Relaxed structures: Ga7PAs5Sb

In Ga7PAs5Sb, every Ga atom was replaced by Al or In. Each began in the structure of Ga7PAs5Sb, and the atoms and the lattice relaxed within its symmetry.

Ga7PAs5Sb (started in R3m), relaxed in LDA (CP2K):
{"group": "Cm", "cell": {"a": 6.928, "b": 4.0, "c": 22.982, "beta": 95.77}, "sites": [["As", "2a", 0.038, 0.5, 0.6138], ["As", "2a", 0.1044, 0, 0.3135], ["As", "2a", 0.2519, 0, 0.7554], ["As", "2a", 0.3907, 0, 0.1721], ["As", "2a", 0.4655, 0.5, 0.8969], ["Ga", "2a", 0.0011, 0, 0.0036], ["Ga", "2a", 0.0736, 0.5, 0.7205], ["Ga", "2a", 0.14, 0, 0.4193], ["Ga", "2a", 0.2123, 0.5, 0.1369], ["Ga", "2a", 0.2873, 0, 0.862], ["Ga", "2a", 0.3596, 0.5, 0.5787], ["Ga", "2a", 0.4261, 0, 0.2785], ["P", "2a", 0.178, 0.5, 0.0344], ["Sb", "2a", 0.3216, 0.5, 0.4643]]}

Al7PAs5Sb (R3m), relaxed in LDA (CP2K):
{"group": "R3m", "cell": {"a": 4.008, "c": 68.8}, "sites": [["Al", "3a", 0, 0, 0.0011], ["Al", "3a", 0, 0, 0.1397], ["Al", "3a", 0, 0, 0.2873], ["Al", "3a", 0, 0, 0.4261], ["Al", "3a", 0, 0, 0.5735], ["Al", "3a", 0, 0, 0.7123], ["Al", "3a", 0, 0, 0.8598], ["As", "3a", 0, 0, 0.1043], ["As", "3a", 0, 0, 0.2518], ["As", "3a", 0, 0, 0.3906], ["As", "3a", 0, 0, 0.5381], ["As", "3a", 0, 0, 0.9656], ["P", "3a", 0, 0, 0.6781], ["Sb", "3a", 0, 0, 0.8217]]}

In7PAs5Sb (R3m), relaxed in LDA (CP2K):
{"group": "R3m", "cell": {"a": 4.297, "c": 73.741}, "sites": [["As", "3a", 0, 0, 0.0345], ["As", "3a", 0, 0, 0.4621], ["As", "3a", 0, 0, 0.6093], ["As", "3a", 0, 0, 0.7483], ["As", "3a", 0, 0, 0.8955], ["In", "3a", 0, 0, 0.1404], ["In", "3a", 0, 0, 0.2876], ["In", "3a", 0, 0, 0.4265], ["In", "3a", 0, 0, 0.5738], ["In", "3a", 0, 0, 0.7127], ["In", "3a", 0, 0, 0.8602], ["In", "3a", 0, 0, 0.9989], ["P", "3a", 0, 0, 0.322], ["Sb", "3a", 0, 0, 0.1783]]}

Al7PAs5Sb (Cm), held on the lattice of Ga7PAs5Sb, relaxed in PBEsol (VASP):
{"group": "Cm", "cell": {"a": 6.978, "b": 4.025, "c": 23.152, "beta": 95.73}, "sites": [["Al", "2a", 0.0741, 0.5, 0.7222], ["Al", "2a", 0.14, 0, 0.4201], ["Al", "2a", 0.2126, 0.5, 0.1378], ["Al", "2a", 0.2879, 0, 0.8635], ["Al", "2a", 0.3606, 0.5, 0.5815], ["Al", "2a", 0.4263, 0, 0.2789], ["Al", "2a", 0.4989, 0.5, 0.9965], ["As", "2a", 0.0343, 0, 0.103], ["As", "2a", 0.1095, 0.5, 0.8286], ["As", "2a", 0.248, 0.5, 0.2442], ["As", "2a", 0.3958, 0.5, 0.6876], ["As", "2a", 0.4617, 0, 0.3854], ["P", "2a", 0.322, 0, 0.9662], ["Sb", "2a", 0.1782, 0, 0.5346]]}

Al7PAs5Sb (Cm), held on the lattice of Ga7PAs5Sb, relaxed in LDA (CP2K):
{"group": "Cm", "cell": {"a": 6.93, "b": 3.999, "c": 22.979, "beta": 95.74}, "sites": [["Al", "2a", 0.0739, 0.5, 0.7217], ["Al", "2a", 0.1402, 0, 0.4206], ["Al", "2a", 0.2127, 0.5, 0.1381], ["Al", "2a", 0.2877, 0, 0.8631], ["Al", "2a", 0.3603, 0.5, 0.5808], ["Al", "2a", 0.4265, 0, 0.2793], ["Al", "2a", 0.4989, 0.5, 0.9968], ["As", "2a", 0.0344, 0, 0.1032], ["As", "2a", 0.1094, 0.5, 0.8281], ["As", "2a", 0.2481, 0.5, 0.2445], ["As", "2a", 0.3957, 0.5, 0.687], ["As", "2a", 0.4619, 0, 0.3858], ["P", "2a", 0.322, 0, 0.9659], ["Sb", "2a", 0.1783, 0, 0.535]]}
